Cu4NF (P-43m)

The starting structure is that of Ag2O (Pn-3m), with Ag replaced by Cu and O replaced by equal parts of N and F in one ordered arrangement.

Structure relaxed by PBEsol in the program VASP. Also run on that structure: the hybrid PBE0 (VASP) and PBE+U (Quantum ESPRESSO; U = 6 eV on Cu 3d with atomic projectors). Relaxed separately: the machine-learned potential SevenNet-l3i5.

Computing times, on virtual CPUs of a shared server
Method | k-points | One run
PBEsol (VASP) | 6×6×6 | not given
PBE+U (Quantum ESPRESSO) | 6×6×6 | 74 s on 1 CPU
r2SCAN (Quantum ESPRESSO) | 6×6×6 | 4.2 min on 2 CPUs
PBE0 (VASP) | 4×4×4 | not given
SevenNet-l3i5 | n/a | under 1 s on 1 CPU
One run is the wall time to compute the 6-atom cell from scratch, at fixed geometry with those k-points, plus any analysis of its bands, orbitals and charges, which differs between methods.

A machine-learned potential finds that this structure, once disturbed, distorts and gains at least 113 meV per atom.

The crystal is cubic (P-43m). Its primitive cell in POSCAR format:
Cu4NF
1.0
4.3208 0 0
0 4.3208 0
0 0 4.3208
N F Cu
1 1 4
Direct
0 0 0
0.5 0.5 0.5
0.2385 0.2385 0.7615
0.7615 0.2385 0.2385
0.2385 0.7615 0.2385
0.7615 0.7615 0.7615

Band gap (eV): PBEsol gives 0.02, PBE0 gives 1.86, PBE+U gives 0.18
Formation energy (eV/atom): PBEsol gives 0.089, SevenNet-l3i5 gives 0.042
Volume per atom (Å³): PBEsol gives 13.44, SevenNet-l3i5 gives 12.91
Highest TO phonon at Γ (cm⁻¹): PBEsol gives 698, SevenNet-l3i5 gives 609

The PBEsol gap is so narrow that the bands may be crossed or inverted. In GPAW, PBEsol gives a formation energy of 0.134 eV/atom.

At 0 K, PBEsol finds it unstable, with imaginary vibration at the zone centre (down to 29i cm⁻¹). In PBEsol it is unstable against its elements.